Relaxed structures: FeNiSb6

One point defect at a time was put into FeNiSb6: Sb vacancy (site 3 of 4); Sb vacancy (site 4 of 4); Sb interstitial. The perfect cell has 32 atoms. Its lattice was held, and the atoms relaxed.

FeNiSb6 (C2/m), relaxed in r2SCAN:
{"group": "C2/m", "cell": {"a": 12.837, "b": 9.1, "c": 9.096, "beta": 134.84}, "sites": [["Fe", "4e", 0.25, 0.25, 0], ["Ni", "4f", 0.25, 0.25, 0.5], ["Sb", "4i", 0.1592, 0, 0.5024], ["Sb", "4i", 0.1724, 0, 0.8321], ["Sb", "8j", 0.0038, 0.3416, 0.6688], ["Sb", "8j", 0.158, 0.165, 0.1548]]}

FeNiSb6 (C2/m), relaxed in PBEsol:
{"group": "C2/m", "cell": {"a": 12.738, "b": 9.029, "c": 9.025, "beta": 134.85}, "sites": [["Fe", "4e", 0.25, 0.25, 0], ["Ni", "4f", 0.25, 0.25, 0.5], ["Sb", "4i", 0.1594, 0, 0.5014], ["Sb", "4i", 0.1737, 0, 0.8342], ["Sb", "8j", 0.0038, 0.3405, 0.6696], ["Sb", "8j", 0.1591, 0.1658, 0.1559]]}

A neutral Sb vacancy (site 3 of 4) in FeNiSb6 (C2/m), 32-atom cell, relaxed in r2SCAN:
31
Lattice="6.4136 0 -6.4495 0 -9.0999 0 -6.4236 0 -6.4484" pbc="T T T"
Sb 1.044 -1.474 -11.836
Ni 0.003 -6.808 -9.66
Sb 1.167 -4.514 -9.684
Ni -0.11 -2.311 -9.737
Sb -1.161 -0.008 -9.63
Sb -4.255 -5.963 -8.573
Sb -4.264 -3.077 -8.561
Sb 2.121 -7.975 -8.532
Sb -3.15 -9.064 -7.539
Sb -1.038 -6.06 -7.451
Sb 3.252 -4.553 -7.545
Sb -1.021 -3.058 -7.494
Sb 5.337 -1.469 -7.464
Sb 5.36 -7.579 -7.441
Fe 3.182 -6.837 -6.46
Fe -3.222 -6.799 -6.441
Fe 3.213 -2.29 -6.395
Fe -3.185 -2.242 -6.419
Sb 1.021 -6.08 -5.452
Sb 1.036 -3.075 -5.46
Sb -5.391 -7.571 -5.422
Sb -3.282 -4.532 -5.342
Sb 3.127 -0.003 -5.347
Sb -1.876 -1.347 -4.59
Sb -2.217 -7.632 -4.268
Sb 4.232 -6.013 -4.32
Sb 4.185 -3.136 -4.321
Sb 1.18 -9.074 -3.222
Ni -0.007 -6.806 -3.21
Sb -1.189 -4.537 -3.191
Ni -0.001 -2.258 -3.226

A neutral Sb vacancy (site 3 of 4) in FeNiSb6 (C2/m), 32-atom cell, relaxed in PBEsol:
31
Lattice="6.3643 0 -6.3994 0 -9.029 0 -6.3742 0 -6.3983" pbc="T T T"
Sb 1.039 -1.469 -11.74
Ni 0.002 -6.754 -9.587
Sb 1.149 -4.483 -9.601
Ni -0.088 -2.286 -9.649
Sb -1.142 -0.008 -9.561
Sb 2.1 -7.878 -8.469
Sb -4.223 -5.928 -8.507
Sb -4.231 -3.045 -8.488
Sb -3.121 -8.998 -7.465
Sb 3.234 -4.523 -7.469
Sb 5.314 -7.518 -7.394
Sb -1.037 -6.016 -7.399
Sb -1.023 -3.021 -7.435
Sb 5.28 -1.47 -7.418
Fe 3.158 -6.79 -6.41
Fe -3.197 -6.746 -6.392
Fe 3.181 -2.277 -6.36
Fe -3.168 -2.228 -6.369
Sb -5.344 -7.505 -5.38
Sb 1.02 -6.042 -5.402
Sb 1.031 -3.044 -5.406
Sb -3.259 -4.496 -5.314
Sb 3.096 -0.013 -5.322
Sb -1.884 -1.345 -4.525
Sb 4.209 -5.979 -4.296
Sb 4.17 -3.092 -4.302
Sb -2.196 -7.552 -4.24
Sb 1.161 -9.01 -3.192
Ni -0.005 -6.756 -3.187
Sb -1.167 -4.503 -3.17
Ni 0.002 -2.247 -3.197

A neutral Sb vacancy (site 4 of 4) in FeNiSb6 (C2/m), 32-atom cell, relaxed in r2SCAN:
31
Lattice="6.4136 0 -6.4495 0 -9.0999 0 -6.4236 0 -6.4484" pbc="T T T"
Sb -1.174 -9.096 -9.655
Ni -0.023 -6.808 -9.697
Sb 1.144 -4.53 -9.715
Ni -0.02 -2.27 -9.684
Sb 2.147 -7.64 -8.62
Sb -4.265 -5.979 -8.596
Sb -4.252 -3.091 -8.598
Sb 2.148 -1.423 -8.604
Sb 3.22 -4.526 -7.554
Sb -3.105 -9.097 -7.53
Sb 5.341 -7.584 -7.457
Sb -1.057 -5.99 -7.465
Sb 5.36 -1.484 -7.392
Sb -0.785 -2.97 -7.229
Fe -3.229 -6.818 -6.46
Fe -3.171 -2.271 -6.466
Fe 3.222 -2.243 -6.486
Fe 3.154 -6.805 -6.447
Sb -5.403 -7.599 -5.474
Sb 0.961 -6.455 -5.507
Sb -5.355 -1.512 -5.451
Sb -3.283 -4.534 -5.386
Sb 3.151 -0.005 -5.343
Sb -2.203 -7.658 -4.319
Sb 4.222 -5.964 -4.316
Sb 4.212 -3.09 -4.318
Sb -2.134 -1.441 -4.306
Sb -1.138 -4.525 -3.268
Ni -0.01 -6.848 -3.237
Sb 1.172 -0.048 -3.233
Ni -0.046 -2.25 -3.11

A neutral Sb vacancy (site 4 of 4) in FeNiSb6 (C2/m), 32-atom cell, relaxed in PBEsol:
31
Lattice="6.3643 0 -6.3994 0 -9.029 0 -6.3742 0 -6.3983" pbc="T T T"
Sb -1.156 -9.027 -9.593
Ni -0.022 -6.758 -9.625
Sb 1.125 -4.497 -9.642
Ni -0.023 -2.254 -9.615
Sb 2.126 -7.571 -8.543
Sb -4.236 -5.942 -8.522
Sb -4.217 -3.056 -8.517
Sb 2.128 -1.423 -8.53
Sb -3.073 -9.025 -7.459
Sb 3.185 -4.488 -7.475
Sb 5.292 -7.519 -7.403
Sb -1.058 -5.945 -7.424
Sb 5.302 -1.493 -7.342
Sb -0.777 -2.939 -7.187
Fe -3.199 -6.766 -6.41
Fe 3.133 -6.752 -6.397
Fe -3.135 -2.252 -6.414
Fe 3.178 -2.229 -6.427
Sb 0.951 -6.383 -5.455
Sb -5.352 -7.538 -5.425
Sb -3.252 -4.501 -5.354
Sb -5.301 -1.512 -5.401
Sb 3.113 -0.003 -5.318
Sb -2.179 -7.589 -4.288
Sb 4.195 -5.928 -4.291
Sb 4.181 -3.054 -4.295
Sb -2.104 -1.441 -4.277
Ni -0.012 -6.79 -3.201
Sb -1.12 -4.49 -3.24
Sb 1.152 -0.04 -3.197
Ni -0.033 -2.24 -3.093

A neutral Sb interstitial in FeNiSb6 (C2/m), 32-atom cell, relaxed in r2SCAN:
33
Lattice="6.4136 0 -6.4495 0 -9.0999 0 -6.4236 0 -6.4484" pbc="T T T"
Sb 0.963 -7.782 -11.842
Sb 1.19 -4.53 -9.657
Ni 0 -2.259 -9.675
Sb -1.211 -9.088 -9.63
Ni -0.026 -6.829 -9.648
Sb 2.142 -7.653 -8.584
Sb -4.204 -3.051 -8.636
Sb 2.176 -1.427 -8.605
Sb -3.203 -9.033 -7.542
Sb 5.35 -7.631 -7.474
Sb -1.117 -6.006 -7.463
Sb 3.287 -4.549 -7.517
Sb -1.028 -3.01 -7.461
Sb 5.369 -1.544 -7.482
Fe 3.181 -6.832 -6.461
Fe -3.388 -6.693 -6.453
Fe 3.204 -2.271 -6.463
Fe -3.18 -2.218 -6.463
Sb -5.792 -5.041 -6.435
Sb 0.993 -6.055 -5.49
Sb 1.033 -3.042 -5.465
Sb -5.409 -1.695 -5.493
Sb 3.118 -9.098 -5.365
Sb -3.137 -4.44 -5.231
Sb 4.359 -5.948 -4.447
Sb 4.277 -3.08 -4.353
Sb -2.241 -7.58 -4.328
Sb -2.156 -1.361 -4.341
Sb 1.16 -9.081 -3.266
Ni -0.023 -6.829 -3.273
Ni 0.011 -2.249 -3.251
Sb -1.074 -4.534 -3.074
Sb 2.222 -5.965 -2.317

A neutral Sb interstitial in FeNiSb6 (C2/m), 32-atom cell, relaxed in PBEsol:
33
Lattice="6.3643 0 -6.3994 0 -9.029 0 -6.3742 0 -6.3983" pbc="T T T"
Sb 0.969 -7.715 -11.743
Sb -1.195 -9.02 -9.561
Ni -0.027 -6.777 -9.574
Sb 1.16 -4.503 -9.591
Ni -0.003 -2.24 -9.597
Sb -4.178 -3.021 -8.557
Sb 2.119 -7.589 -8.516
Sb 2.155 -1.431 -8.533
Sb -3.173 -8.962 -7.463
Sb 5.305 -7.555 -7.426
Sb -1.115 -5.97 -7.411
Sb 3.257 -4.517 -7.45
Sb -1.026 -2.983 -7.408
Sb 5.324 -1.536 -7.429
Fe 3.152 -6.782 -6.414
Fe -3.365 -6.636 -6.405
Sb -5.799 -4.944 -6.394
Fe 3.181 -2.256 -6.413
Fe -3.157 -2.204 -6.412
Sb 0.992 -6.016 -5.441
Sb 1.032 -3.016 -5.414
Sb -5.363 -1.692 -5.441
Sb 3.092 0 -5.338
Sb -3.091 -4.411 -5.197
Sb 4.336 -5.915 -4.426
Sb -2.22 -7.508 -4.303
Sb 4.251 -3.052 -4.326
Sb -2.134 -1.359 -4.31
Sb 1.148 -9.009 -3.233
Ni -0.02 -6.777 -3.244
Ni 0.013 -2.227 -3.226
Sb -1.041 -4.497 -3.033
Sb 2.217 -5.939 -2.301
